Eu6Ag23P (Fm-3m)

The starting structure is that of Mg23Ce6P (Fm-3m), with Ce replaced by Eu, and Mg replaced by Ag.

VASP relaxed the atoms and the lattice in PBE+U, with PBE PAW potentials (P, Ag, Eu), a 520 eV cutoff, Gaussian smearing of 0.1 eV, U = 6 eV on Eu f and 4×4×4 k-points along the computed cell's own vectors. The spins are collinear and spin–orbit coupling is left out, so no moment has an orbital part. An atom's moment is the part within a sphere round it, so the atoms' moments needn't add up to the cell's. In a test, a search of spin orders like the one below ended with antiparallel spins for three in four known antiferromagnets, and with parallel ones for seven in eight ferromagnets.

Computing times, on virtual CPUs of a shared Intel Xeon server
Method | k-points | Work | Runs | Total CPU time
PBE+U (VASP) | 4×4×4 | 1 cell of 30 atoms, relaxed | 4 | 54 h
A total includes any relaxation, mostly from another method's geometry, and further runs for band edges, spin states, other properties or references, whose cells and meshes can differ.

The PBE+U formation energy is against the pure elements, each relaxed by the same method, and has no fitted corrections. In a test on known compounds, such values lay typically 0.05 eV per atom from measured enthalpies, and over 0.18 in one case of ten. It doesn't show whether the crystal is stable against other compounds.

The crystal is cubic, Fm-3m (No. 225), with a = 13.818 Å. These and the sites are of the conventional cell, and the computed one has 30 atoms.

Element | Site | Position | Spin moment in PBE+U (μB)
P | 4a | 0, 0, 0 | −0.07
Ag | 32f | 0.1745, 0.1745, 0.1745 | 0.01
Ag | 32f | 0.1219, 0.1219, 0.3781 | 0.01
Ag | 24d | 0, 1/4, 1/4 | 0.01
Ag | 4b | 0, 0, 1/2 | 0.01
Eu | 24e | 0, 0, 0.2121 | 6.74

Property | Method and value
Net spin moment of the 30-atom cell | PBE+U gives 43.14 μB
Formation energy | PBE+U gives −0.241 eV/atom
Volume | PBE+U gives 21.99 Å³ per atom

In PBE+U the state given has parallel spins, and no gap or one of under 0.1 eV. Its spins started with sizes of 7 μB on Eu. The crystal was first relaxed from a start with parallel spins, and two other patterns of signs were then tried at that geometry. The first state is the one given. The nearest other had antiparallel spins that don't cancel, with a net moment of 28.80 μB for this cell, and lay 2 meV per atom of Eu above it. So small a difference leaves the true order open. The relaxation kept the symmetry of the atoms and their starting spins. Any distortions of under 0.02 Å were then averaged out.